Relaxed structures: GeSiN2O

Films of GeSiN2O with (010) faces were cut to different thicknesses. Each has the bulk's composition, and bare surfaces. Indices refer to the conventional cell of the ordered crystal (Cm). The in-plane lattice was held at the bulk's, and all atoms relaxed.

GeSiN2O (Cm), relaxed in PBE:
{"group": "Cm", "cell": {"a": 10.273, "b": 3.006, "c": 4.822, "beta": 117.4}, "sites": [["Ge", "2a", 0.1782, 0.5, 0.9272], ["N", "2a", 0.2129, 0, 0.1659], ["N", "2a", 0.29, 0.5, 0.714], ["O", "2a", 0.494, 0, 0.6232], ["Si", "2a", 0.3249, 0, 0.5702]]}

The (010) surface of GeSiN2O (Cm), 4.5 Å film, relaxed in PBE:
15
Lattice="9.1203 0.0001 0 -0.0494 4.8215 0 0 0 16.0058" pbc="T T F"
O 0.05 3.775 5.885
N 2.206 1.962 6.413
N 6.867 1.815 6.481
Si 1.459 3.397 6.645
Ge 7.532 3.411 6.561
O 4.613 0.893 8.003
Si 6.228 1.206 8.003
Ge 2.833 1.276 8.003
N 1.842 4.397 8.003
N 7.117 4.498 8.003
Si 1.459 3.397 9.361
Ge 7.532 3.411 9.445
N 6.867 1.815 9.525
N 2.206 1.962 9.593
O 0.05 3.775 10.121

The (010) surface of GeSiN2O (Cm), 6.0 Å film, relaxed in PBE:
20
Lattice="9.1203 0.0001 0 -0.0494 4.8215 0 0 0 17.5087" pbc="T T F"
O 0.037 3.803 5.95
N 2.162 1.999 6.373
N 6.86 1.877 6.487
Si 1.418 3.409 6.73
Ge 7.568 3.429 6.702
O 4.621 0.718 7.845
Ge 2.867 1.194 7.813
Si 6.219 1.163 7.902
N 1.868 4.4 8.044
N 7.149 4.53 8.074
N 2.613 2.119 9.435
N 6.453 1.99 9.464
Si 1.634 3.574 9.607
O 0.036 3.129 9.664
Ge 7.402 3.605 9.695
Ge 3.033 1.018 10.806
Si 6.003 0.998 10.779
N 2.275 4.288 11.021
N 6.698 4.41 11.136
O 4.622 1.393 11.559

The (010) surface of GeSiN2O (Cm), 7.5 Å film, relaxed in PBE:
25
Lattice="9.1203 0.0001 0 -0.0494 4.8215 0 0 0 19.0116" pbc="T T F"
O 0.053 3.858 5.919
N 2.129 1.997 6.43
N 6.929 1.865 6.531
Ge 7.567 3.458 6.615
Si 1.42 3.433 6.718
O 4.609 0.751 7.723
Ge 2.882 1.228 7.881
Si 6.181 1.176 7.926
N 1.883 4.418 8.04
N 7.109 4.53 8.012
N 6.409 1.952 9.506
N 2.647 2.111 9.506
O 0.032 2.996 9.506
Si 1.62 3.517 9.506
Ge 7.401 3.509 9.506
N 1.883 4.418 10.971
N 7.109 4.53 10.999
Ge 2.882 1.228 11.131
Si 6.181 1.176 11.086
O 4.609 0.751 11.289
Si 1.42 3.433 12.294
Ge 7.567 3.458 12.396
N 6.929 1.865 12.481
N 2.129 1.997 12.582
O 0.053 3.858 13.093

The (010) surface of GeSiN2O (Cm), 9.0 Å film, relaxed in PBE:
30
Lattice="9.1203 0.0001 0 -0.0494 4.8215 0 0 0 20.5145" pbc="T T F"
O 0.042 3.887 5.952
N 2.121 2.02 6.4
N 6.936 1.876 6.532
Si 1.407 3.444 6.737
Ge 7.566 3.468 6.658
O 4.614 0.789 7.722
Ge 2.877 1.235 7.83
Si 6.194 1.189 7.923
N 1.898 4.427 8.055
N 7.089 4.532 8.053
O 0.03 2.972 9.385
N 6.428 1.974 9.506
N 2.634 2.122 9.461
Si 1.588 3.522 9.528
Ge 7.437 3.533 9.564
Ge 2.902 1.122 10.95
Si 6.173 1.112 10.986
N 1.843 4.385 11.008
O 4.615 0.561 11.129
N 7.169 4.533 11.054
N 6.483 2.016 12.459
N 2.554 2.121 12.462
Si 1.609 3.599 12.592
Ge 7.413 3.646 12.684
O 0.029 3.2 12.792
Si 5.992 1.034 13.777
Ge 3.031 1.057 13.856
N 2.351 4.287 13.983
N 6.656 4.43 14.115
O 4.627 1.477 14.563
